Trigonal Mo3CrCN3 from first principles

The starting structure is that of MoN (P6_3/mmc), with 1/4 of the Mo replaced by Cr and 1/4 of the N replaced by C in one ordered arrangement.

We optimised the atoms and lattice with plane-wave r2SCAN in VASP, keeping the symmetry. For comparison we relaxed it with PBEsol (VASP) and the machine-learned potential MACE-MPA-0.

Computing times, on virtual CPUs of a shared Intel Xeon server
Method | k-points | One run
r2SCAN (VASP) | 15×15×3 | not given
r2SCAN (GPAW) | 15×15×3 | 3.2 min on 8 CPUs
PBEsol (VASP) | 15×15×3 | not given
SCAN (VASP) | 15×15×3 | not given
MACE-MPA-0 | n/a | under 1 s on 1 CPU
One run is the wall time to compute the 8-atom cell from scratch, at fixed geometry with those k-points, plus any analysis of its bands, orbitals and charges, which differs between methods.

The properties listed below are for a state with no moment on Cr. The formation energy's elemental references include diamond-cubic C. The density of states is a broadened average over interpolated bands, and can be 20% or more from the value at the Fermi level itself.

Property | Method and value
Formation energy (eV/atom) | r2SCAN gives −0.444, PBEsol gives −0.547, MACE-MPA-0 gives −0.304
Volume per atom (Å³) | r2SCAN gives 9.69, PBEsol gives 9.48, MACE-MPA-0 gives 9.73
Bulk modulus (GPa) | MACE-MPA-0 gives 382
Density of states at E_F (states/eV per atom) | r2SCAN gives 0.41, PBEsol gives 0.43

It has no band gap in r2SCAN, and the states at the Fermi level are mainly Cr d and Mo d. Local-orbital PBEsol in the program SIESTA disagrees on the formation energy, giving −0.706 eV/atom.

At 0 K, MACE-MPA-0 finds no imaginary vibration in a supercell of 32 atoms.

{"space_group": "P3m1 (No. 156)", "abc_angstrom": [2.852, 2.852, 11.004], "angles": [90, 90, 120], "sites": [["C", "1a", 0, 0, 0.1327], ["N", "1c", 0.6667, 0.3333, 0.616], ["N", "1a", 0, 0, 0.3853], ["N", "1c", 0.6667, 0.3333, 0.8635], ["Cr", "1b", 0.3333, 0.6667, 0.5009], ["Mo", "1b", 0.3333, 0.6667, 0.7407], ["Mo", "1b", 0.3333, 0.6667, 0.2585], ["Mo", "1b", 0.3333, 0.6667, 0.0024]]}